Relaxed structures: PdGe

Films of PdGe with (010) faces were cut to different thicknesses. Each has the bulk's composition, and bare surfaces. The in-plane lattice was held at the bulk's, and all atoms relaxed.

The (010) surface of PdGe (Pnma), 3.6 Å film, relaxed in PBE (VASP):
8
Lattice="6.3472 0 0 0 5.8758 0 0 0 14.779" pbc="T T F"
Ge 3.174 1.469 6.045
Ge 0 4.407 6.045
Pd 1.587 0 7.39
Pd 4.76 0 7.389
Pd 1.587 2.938 7.39
Pd 4.76 2.938 7.389
Ge 0 1.469 8.734
Ge 3.174 4.407 8.734

The (010) surface of PdGe (Pnma), 5.3 Å film, relaxed in PBE (VASP):
12
Lattice="6.3472 0 0 0 5.8758 0 0 0 16.558" pbc="T T F"
Ge 2.821 1.075 6.6
Ge 0.353 4.013 6.6
Pd 5.119 0.062 6.68
Pd 4.401 3 6.68
Ge 5.913 1.822 8.279
Pd 1.946 2.893 8.279
Ge 3.608 4.76 8.279
Pd 1.228 5.83 8.279
Pd 5.119 0.062 9.878
Pd 4.401 3 9.878
Ge 2.821 1.075 9.958
Ge 0.353 4.013 9.958

The (010) surface of PdGe (Pnma), 7.1 Å film, relaxed in PBE (VASP):
16
Lattice="6.3472 0 0 0 5.8758 0 0 0 18.337" pbc="T T F"
Ge 2.784 1.053 6.566
Ge 0.39 3.991 6.566
Pd 5.111 0.03 6.704
Pd 4.409 2.968 6.704
Ge 5.905 1.809 8.277
Pd 1.942 2.878 8.269
Ge 3.615 4.747 8.277
Pd 1.231 5.816 8.269
Pd 5.116 0.059 10.068
Ge 2.732 1.129 10.06
Pd 4.405 2.997 10.068
Ge 0.442 4.067 10.06
Pd 1.938 2.908 11.633
Pd 1.236 5.846 11.633
Ge 5.957 1.885 11.771
Ge 3.563 4.823 11.771
